Relaxed structures: Hf2Ti2VN5

In Hf2Ti2VN5, every Ti atom was replaced by Nb or Ru. Each began in the structure of Hf2Ti2VN5, and the atoms and the lattice relaxed within its symmetry.

Hf2Ru2VN5 (I4/mmm), held on the lattice of Hf2Ti2VN5, spin-polarized, relaxed in PBEsol (VASP):
{"group": "I4/mmm", "cell": {"a": 3.062, "c": 21.535}, "sites": [["Hf", "4e", 0, 0, 0.1899], ["N", "2b", 0, 0, 0.5], ["N", "4e", 0, 0, 0.0908], ["N", "4e", 0, 0, 0.2982], ["Ru", "4e", 0, 0, 0.4014], ["V", "2a", 0, 0, 0]]}
